Relaxed structures: HfZrSe2Te2

One point defect at a time was put into HfZrSe2Te2: Se vacancy; Zr-on-Hf antisite. The perfect cell has 24 atoms. Its lattice was held, and the atoms relaxed.

A neutral Se vacancy in HfZrSe2Te2 (P-3m1), 24-atom cell, relaxed in r2SCAN+D3(BJ) (VASP):
{"group": "P3m1", "cell": {"a": 7.724, "c": 12.962}, "sites": [["Hf", "1c", "2/3", "1/3", 0.4985], ["Hf", "3d", 0.1666, 0.3332, 0.5005], ["Se", "1b", "1/3", "2/3", 0.8746], ["Se", "3d", 0.0037, 0.5019, 0.1193], ["Se", "3d", 0.3305, 0.1653, 0.8851], ["Te", "1a", 0, 0, 0.6385], ["Te", "1b", "1/3", "2/3", 0.363], ["Te", "3d", 0.3318, 0.1659, 0.3618], ["Te", "3d", 0.5007, 0.0014, 0.6378], ["Zr", "1c", "2/3", "1/3", 0.0016], ["Zr", "3d", 0.1733, 0.3466, 0.996]]}

A neutral Se vacancy in HfZrSe2Te2 (P-3m1), 24-atom cell, relaxed in rev-vdW-DF2 (VASP):
{"group": "P3m1", "cell": {"a": 7.656, "c": 12.895}, "sites": [["Hf", "1c", "2/3", "1/3", 0.4983], ["Hf", "3d", 0.1666, 0.3332, 0.5009], ["Se", "1b", "1/3", "2/3", 0.8718], ["Se", "3d", 0.0031, 0.5015, 0.1225], ["Se", "3d", 0.3293, 0.1647, 0.8815], ["Te", "1a", 0, 0, 0.6428], ["Te", "1b", "1/3", "2/3", 0.3594], ["Te", "3d", 0.3313, 0.1657, 0.3581], ["Te", "3d", 0.5009, 0.0017, 0.6421], ["Zr", "1c", "2/3", "1/3", 0.0017], ["Zr", "3d", 0.1742, 0.3484, 0.9963]]}

A neutral Zr-on-Hf antisite in HfZrSe2Te2 (P-3m1), 24-atom cell, relaxed in r2SCAN+D3(BJ) (VASP):
{"group": "P-3m1", "cell": {"a": 7.724, "c": 12.962}, "sites": [["Hf", "3f", 0, 0.5, 0.5], ["Se", "2d", "1/3", "2/3", 0.1185], ["Se", "6i", 0.1667, 0.3333, 0.8814], ["Te", "2d", "1/3", "2/3", 0.638], ["Te", "6i", 0.168, 0.3359, 0.3611], ["Zr", "1a", 0, 0, 0], ["Zr", "1b", 0, 0, 0.5], ["Zr", "3e", 0, 0.5, 0]]}

A neutral Zr-on-Hf antisite in HfZrSe2Te2 (P-3m1), 24-atom cell, relaxed in rev-vdW-DF2 (VASP):
{"group": "P-3m1", "cell": {"a": 7.656, "c": 12.895}, "sites": [["Hf", "3f", 0, 0.5, 0.5], ["Se", "2d", "1/3", "2/3", 0.1219], ["Se", "6i", 0.1667, 0.3333, 0.878], ["Te", "2d", "1/3", "2/3", 0.6419], ["Te", "6i", 0.1677, 0.3354, 0.3573], ["Zr", "1a", 0, 0, 0], ["Zr", "1b", 0, 0, 0.5], ["Zr", "3e", 0, 0.5, 0]]}
